Relaxed structures: AlB3P2As2

One point defect at a time was put into AlB3P2As2: Al vacancy; Al-on-As antisite (3-fold site); Al-on-As antisite (4-fold site). The perfect cell has 32 atoms. Its lattice was held, and the atoms relaxed.

A neutral Al vacancy in AlB3P2As2 (R3m), 32-atom cell, relaxed in LDA (VASP):
{"group": "R3m", "cell": {"a": 6.826, "c": 34.271}, "sites": [["Al", "9b", 0.012, 0.506, 0.7512], ["As", "3a", 0, 0, 0.1879], ["As", "3a", 0, 0, 0.6815], ["As", "9b", 0.1669, 0.3338, 0.5247], ["As", "9b", 0.167, 0.3341, 0.0124], ["B", "3a", 0, 0, 0.2497], ["B", "3a", 0, 0, 0.5045], ["B", "3a", 0, 0, 0.9926], ["B", "9b", 0.0001, 0.5001, 0.2516], ["B", "9b", 0.0067, 0.5033, 0.5023], ["B", "9b", 0.1688, 0.3376, 0.3259], ["P", "3a", 0, 0, 0.4479], ["P", "3a", 0, 0, 0.9358], ["P", "9b", 0.0004, 0.5002, 0.9354], ["P", "9b", 0.0621, 0.5311, 0.4463]]}

A neutral Al-on-As antisite (3-fold site) in AlB3P2As2 (R3m), 32-atom cell, spin-polarized, relaxed in LDA (VASP):
{"group": "R3m", "cell": {"a": 6.826, "c": 34.271}, "sites": [["Al", "3a", 0, 0, 0.6766], ["Al", "3a", 0, 0, 0.7484], ["Al", "9b", 0.0036, 0.5018, 0.7497], ["As", "3a", 0, 0, 0.1911], ["As", "9b", 0.0002, 0.5001, 0.1914], ["As", "9b", 0.1672, 0.3345, 0.0117], ["B", "3a", 0, 0, 0.2499], ["B", "3a", 0, 0, 0.5044], ["B", "3a", 0, 0, 0.992], ["B", "9b", 0.0002, 0.5001, 0.2515], ["B", "9b", 0.0105, 0.5053, 0.9909], ["B", "9b", 0.1673, 0.3345, 0.8383], ["P", "3a", 0, 0, 0.4479], ["P", "3a", 0, 0, 0.9355], ["P", "9b", 0.0029, 0.5015, 0.9354], ["P", "9b", 0.0041, 0.502, 0.4491]]}

A neutral Al-on-As antisite (4-fold site) in AlB3P2As2 (R3m), 32-atom cell, relaxed in LDA (VASP):
{"group": "R3m", "cell": {"a": 6.826, "c": 34.271}, "sites": [["Al", "3a", 0, 0, 0.2483], ["Al", "3a", 0, 0, 0.6913], ["Al", "9b", 0.1669, 0.3337, 0.5833], ["As", "3a", 0, 0, 0.1781], ["As", "9b", 0.1667, 0.3334, 0.5118], ["As", "9b", 0.167, 0.334, 0.0243], ["B", "3a", 0, 0, 0.0046], ["B", "3a", 0, 0, 0.4919], ["B", "3a", 0, 0, 0.7532], ["B", "9b", 0.0126, 0.5063, 0.0035], ["B", "9b", 0.1667, 0.3334, 0.0847], ["B", "9b", 0.1673, 0.3346, 0.8252], ["P", "3a", 0, 0, 0.4352], ["P", "3a", 0, 0, 0.948], ["P", "9b", 0.0025, 0.5012, 0.9485], ["P", "9b", 0.0033, 0.5017, 0.4353]]}
